Computed properties of Zr3Mo5 (Im-3m)

Zr3Mo5 was derived from V3Mo5 (Im-3m) by replacing V by Zr.

The geometry is from r2SCAN (VASP, 500 eV cutoff) under symmetry constraints. Single-point runs followed with the hybrid HSE06 (VASP). Values from PBEsol (VASP) and the machine-learned potential SevenNet-l3i5 follow a separate relaxation.

Computing times, on virtual CPUs of a shared Intel Xeon server
Method | k-points | One run
r2SCAN (VASP) | 9×9×9 | not given
r2SCAN (GPAW) | 9×9×9 | 16 min on 8 CPUs
PBEsol (VASP) | 9×9×9 | not given
TM (VASP) | 9×9×9 | not given
r2SCAN+rVV10 (VASP) | 9×9×9 | not given
HSE06 (VASP) | 8×8×8 | not given
SevenNet-l3i5 | n/a | under 1 s on 1 CPU
One run is the wall time to compute the 8-atom cell from scratch, at fixed geometry with those k-points, plus any analysis of its bands, orbitals and charges, which differs between methods. HSE06 (VASP) takes its exact exchange from every second k-point along each axis.

r2SCAN: This metal's shear constants change too much with the k-mesh or smearing to give. HSE06 tends to make a metal's bands too wide and its moments too large, so a GGA is often nearer to measurement. The density of states is a broadened average over interpolated bands, and can be 20% or more from the value at the Fermi level itself.

The crystal is cubic (Im-3m). Its primitive cell in POSCAR format:
Zr3Mo5
1.0
-3.2811 3.2811 3.2811
3.2811 -3.2811 3.2811
3.2811 3.2811 -3.2811
Zr Mo
3 5
Direct
0 0.5 0.5
0.5 0 0.5
0.5 0.5 0
0 0 0
0.5 0.5 0.5
0.5 0 0
0 0 0.5
0 0.5 0

Property | r2SCAN | HSE06 | PBEsol | SevenNet-l3i5
Formation energy (eV/atom) | 0.083 | n/a | 0.049 | 0.001
Volume per atom (Å³) | 17.66 | n/a | 17.17 | 17.98
Bulk modulus (GPa) | 179 | n/a | 189 | 180
Density of states at E_F (states/eV per atom) | 1.25 | 1.07 | 1.20 | n/a
Shear modulus (GPa) | n/a | n/a | 36 | 28
Debye temperature from elasticity (K) | n/a | n/a | 262 | 230
Highest phonon at Γ (cm⁻¹) | n/a | n/a | 234 | 255

It has no band gap in r2SCAN, and the states at the Fermi level are mainly Mo d. It has none in HSE06 either.

At 0 K, PBEsol finds no imaginary vibration at the zone centre. In r2SCAN it is unstable against its elements.